CsYCdBr6 (P312)

The starting structure is a calculated one from the Alexandria database (agm005070128).

How was it computed?
Structure relaxed by HSE06 in our DFT code. Also run on that structure: r2SCAN+SOC (our DFT code). Relaxed separately: r2SCAN (our DFT code) and the machine-learned potential PET-OMAD-S.

Computing times, on virtual CPUs of a shared AMD EPYC server
Method | k-points | One run
HSE06 (our DFT code) | 5×5×4 | 78 s on 4 CPUs
HSE06 (VASP) | 2×2×2 | not given
r2SCAN (our DFT code) | 5×5×4 | 76 s on 1 CPU
r2SCAN+SOC (our DFT code) | 5×5×4 | 1.8 min on 2 CPUs
PET-OMAD-S | n/a | under 1 s on 1 CPU
One run is the wall time to compute the 9-atom cell from scratch, at fixed geometry with those k-points, plus any analysis of its bands, orbitals and charges, which differs between methods. Semilocal runs correct the energies, forces and stresses of HSE06 (VASP) for a coarse k-mesh, and a single run's time leaves them out.

The formation energy's elemental references include the Br2 molecule.

What does the calculation predict?
Property | Method and value
Band gap (eV) | HSE06 gives 4.56, r2SCAN gives 3.97, r2SCAN+SOC gives 3.80
Formation energy (eV/atom) | HSE06 gives −1.797, r2SCAN gives −1.911, PET-OMAD-S gives −1.674
Volume per atom (Å³) | HSE06 gives 41.59, r2SCAN gives 41.09, PET-OMAD-S gives 39.42
Bulk modulus (GPa) | PET-OMAD-S gives 14
Harmonic-mean electron mass (m_e) | r2SCAN gives 0.719, r2SCAN+SOC gives 0.715
Shear modulus (GPa) | PET-OMAD-S gives 5
Debye temperature from elasticity (K) | PET-OMAD-S gives 108

In HSE06 the gap is direct; the valence edge is mainly Br p; the conduction edge is mainly Cd s and Y d.

What is known of its stability?
At 0 K, PBEsol in our DFT code finds no imaginary vibration at the zone centre.

Where are the atoms?
data_CsYCdBr6
_symmetry_space_group_name_H-M 'P312'
_symmetry_Int_Tables_number 149
_cell_length_a 7.284
_cell_length_b 7.284
_cell_length_c 8.147
_cell_angle_alpha 90
_cell_angle_beta 90
_cell_angle_gamma 120
loop_
_atom_site_label
_atom_site_fract_x
_atom_site_fract_y
_atom_site_fract_z
Br1 0.6246 0.0006 0.3016
Y1 0.3333 0.6667 0.5
Cd1 0.6667 0.3333 0.5
Cs1 0 0 0

Cs has 6 Br at 3.68 Å; Y has 6 Br at 2.81 Å; Cd has 6 Br at 2.80 Å.